Computed properties of LiBTe2 (P3m1)

This crystal was derived from LiBS2 (P3m1; itself made from BeO by substitution) by replacing S by Te.

LDA: plane-wave DFT (VASP), gave the structure
SevenNet-l3i5: machine-learned potential, relaxed for itself

Computing times, on virtual CPUs of a shared server
Method | k-points | One run
LDA (VASP) | 12×12×6 | 62 s on 1 CPU
HSE06 (VASP) | 7×7×3 | 3.5 min on 6 CPUs
SevenNet-l3i5 | n/a | under 1 s on 1 CPU
One run is the wall time to compute the 4-atom cell from scratch, at fixed geometry with those k-points, plus any analysis of its bands, orbitals and charges, which differs between methods.

A machine-learned potential finds that this structure, once disturbed, distorts and gains at least 99 meV per atom. The density of states is a broadened average over interpolated bands, and can be 20% or more from the value at the Fermi level itself. The Fermi velocity is from interpolated bands, which at times puts it 10 to 20% too low.

Formation energy (eV/atom): LDA gives 0.041, SevenNet-l3i5 gives −0.077
Volume per atom (Å³): LDA gives 22.12, SevenNet-l3i5 gives 22.98
Density of states at E_F (states/eV per atom): LDA gives 0.34
Highest phonon at Γ (cm⁻¹): LDA gives 604, SevenNet-l3i5 gives 537
Mean Fermi velocity (10⁵ m/s): LDA gives 4.0

It has no band gap in LDA, and the states at the Fermi level are mainly Te p.

At 0 K, LDA finds it unstable against strain. In LDA it is unstable against its elements.

data_LiBTe2
_symmetry_space_group_name_H-M 'P3m1'
_symmetry_Int_Tables_number 156
_cell_length_a 3.796
_cell_length_b 3.796
_cell_length_c 7.088
_cell_angle_alpha 90
_cell_angle_beta 90
_cell_angle_gamma 120
loop_
_atom_site_label
_atom_site_fract_x
_atom_site_fract_y
_atom_site_fract_z
Li1 0.6667 0.3333 0.5088
B1 0.3333 0.6667 0.0248
Te1 0.3333 0.6667 0.328
Te2 0.6667 0.3333 0.8934